Relaxed structures: LaPbAlTiO6

A uniaxial stress strained LaPbAlTiO6 along [001]. Positive strain is tensile. The atoms and the rest of the lattice relaxed, so that the only stress is the imposed one.

LaPbAlTiO6 (F-43m), unstable to distortion according to a learned potential, relaxed in PBEsol (VASP):
{"group": "F-43m", "cell": {"a": 7.692}, "sites": [["Al", "4d", 0.25, 0.25, 0.75], ["La", "4b", 0, 0, 0.5], ["O", "24g", 0.003, 0.25, 0.75], ["Pb", "4a", 0, 0, 0], ["Ti", "4c", 0.25, 0.25, 0.25]]}

LaPbAlTiO6 (F-43m), +1% uniaxial strain along [001], relaxed in PBEsol (VASP):
{"group": "I-4m2", "cell": {"a": 5.423, "c": 7.769}, "sites": [["Al", "2d", 0, 0.5, 0.75], ["La", "2b", 0, 0, 0.5], ["O", "4f", 0, 0.5, 0.5027], ["O", "8h", 0.2468, 0.2532, 0.75], ["Pb", "2a", 0, 0, 0], ["Ti", "2c", 0, 0.5, 0.25]]}

LaPbAlTiO6 (F-43m), +2% uniaxial strain along [001], relaxed in PBEsol (VASP):
{"group": "I-4m2", "cell": {"a": 5.408, "c": 7.846}, "sites": [["Al", "2d", 0, 0.5, 0.75], ["La", "2b", 0, 0, 0.5], ["O", "4f", 0, 0.5, 0.5023], ["O", "8h", 0.2467, 0.2533, 0.75], ["Pb", "2a", 0, 0, 0], ["Ti", "2c", 0, 0.5, 0.25]]}

LaPbAlTiO6 (F-43m), +3% uniaxial strain along [001], relaxed in PBEsol (VASP):
{"group": "I-4m2", "cell": {"a": 5.393, "c": 7.922}, "sites": [["Al", "2d", 0, 0.5, 0.75], ["La", "2b", 0, 0, 0.5], ["O", "4f", 0, 0.5, 0.5019], ["O", "8h", 0.2466, 0.2534, 0.75], ["Pb", "2a", 0, 0, 0], ["Ti", "2c", 0, 0.5, 0.25]]}

LaPbAlTiO6 (F-43m), +3% uniaxial strain along [001], other dimensions held, relaxed in PBEsol (VASP):
{"group": "I-4m2", "cell": {"a": 5.439, "c": 7.922}, "sites": [["Al", "2d", 0, 0.5, 0.75], ["La", "2b", 0, 0, 0.5], ["O", "4f", 0, 0.5, 0.5019], ["O", "8h", 0.2469, 0.2531, 0.75], ["Pb", "2a", 0, 0, 0], ["Ti", "2c", 0, 0.5, 0.25]]}
